Relaxed structures: W2B

The amount of O in W2B was varied, by putting it in place of one B atom in cells of 24 and 12 atoms. In each cell the atoms and the lattice relaxed.

O substituting for B in W2B (I4/mcm), 12.5% O, relaxed in r2SCAN:
{"group": "I422", "cell": {"a": 7.819, "c": 9.665}, "sites": [["B", "2a", 0, 0, 0], ["B", "4c", 0, 0.5, 0], ["B", "4d", 0, 0.5, 0.25], ["B", "4e", 0, 0, 0.2365], ["O", "2b", 0, 0, 0.5], ["W", "16k", 0.0771, 0.2497, 0.3709], ["W", "16k", 0.0819, 0.2524, 0.8777]]}

O substituting for B in W2B (I4/mcm), 12.5% O, relaxed in PBEsol:
{"group": "I422", "cell": {"a": 7.791, "c": 9.635}, "sites": [["B", "2a", 0, 0, 0], ["B", "4c", 0, 0.5, 0], ["B", "4d", 0, 0.5, 0.25], ["B", "4e", 0, 0, 0.2375], ["O", "2b", 0, 0, 0.5], ["W", "16k", 0.0772, 0.2501, 0.3711], ["W", "16k", 0.082, 0.2522, 0.8776]]}

O substituting for B in W2B (I4/mcm), 12.5% O, relaxed in HSE06:
{"group": "I422", "cell": {"a": 7.798, "c": 9.658}, "sites": [["B", "2a", 0, 0, 0], ["B", "4c", 0, 0.5, 0], ["B", "4d", 0, 0.5, 0.25], ["B", "4e", 0, 0, 0.2378], ["O", "2b", 0, 0, 0.5], ["W", "16k", 0.077, 0.2493, 0.3709], ["W", "16k", 0.0817, 0.2526, 0.8777]]}

O substituting for B in W2B (I4/mcm), 12.5% O, relaxed in HISS:
{"group": "I422", "cell": {"a": 7.766, "c": 9.617}, "sites": [["B", "2a", 0, 0, 0], ["B", "4c", 0, 0.5, 0], ["B", "4d", 0, 0.5, 0.25], ["B", "4e", 0, 0, 0.2332], ["O", "2b", 0, 0, 0.5], ["W", "16k", 0.0772, 0.247, 0.3709], ["W", "16k", 0.0812, 0.2529, 0.8779]]}

O substituting for B in W2B (I4/mcm), 25% O, relaxed in r2SCAN:
12
Lattice="-0.0359 -0.0359 -4.8693 -0.122 5.5708 0.0398 5.5708 -0.122 0.0398" pbc="T T T"
W 1.627 0.889 -4.831
W 4.427 1.76 -4.804
W 3.517 4.586 -4.781
B 2.655 2.732 -3.6
O 0.385 5.001 -3.6
W 3.626 0.959 -2.396
W 0.8 1.869 -2.419
W 4.497 3.759 -2.369
W 1.771 4.537 -2.306
B 5.384 0.038 -1.165
B 2.693 2.729 -1.165
W 0.885 3.651 -0.025

O substituting for B in W2B (I4/mcm), 25% O, relaxed in PBEsol:
12
Lattice="-0.0376 -0.0376 -4.8626 -0.1132 5.5382 0.0419 5.5383 -0.1132 0.0419" pbc="T T T"
W 1.619 0.881 -4.82
W 4.405 1.75 -4.796
W 3.501 4.558 -4.777
B 2.641 2.719 -3.593
O 0.369 4.991 -3.593
W 3.61 0.955 -2.39
W 0.802 1.859 -2.409
W 4.479 3.741 -2.366
W 1.759 4.52 -2.305
B 5.37 0.028 -1.162
B 2.682 2.716 -1.162
W 0.877 3.639 -0.019

O substituting for B in W2B (I4/mcm), 25% O, relaxed in HSE06:
12
Lattice="-0.0421 -0.0421 -4.8536 -0.1201 5.5589 0.0467 5.5589 -0.1201 0.0467" pbc="T T T"
W 1.612 0.878 -4.802
W 4.411 1.747 -4.781
W 3.501 4.569 -4.759
B 2.645 2.722 -3.582
O 0.383 4.984 -3.582
W 3.62 0.956 -2.382
W 0.798 1.866 -2.404
W 4.489 3.755 -2.361
W 1.764 4.53 -2.295
B 5.377 0.032 -1.155
B 2.685 2.724 -1.155
W 0.879 3.645 -0.015

O substituting for B in W2B (I4/mcm), 25% O, relaxed in HISS:
12
Lattice="-0.0424 -0.0424 -4.8302 -0.1206 5.5497 0.0469 5.5497 -0.1206 0.0469" pbc="T T T"
W 1.611 0.877 -4.776
W 4.403 1.745 -4.76
W 3.493 4.562 -4.735
B 2.639 2.718 -3.564
O 0.388 4.969 -3.564
W 3.612 0.954 -2.368
W 0.795 1.864 -2.393
W 4.48 3.746 -2.352
W 1.764 4.523 -2.283
B 5.366 0.034 -1.149
B 2.678 2.722 -1.149
W 0.877 3.636 -0.014
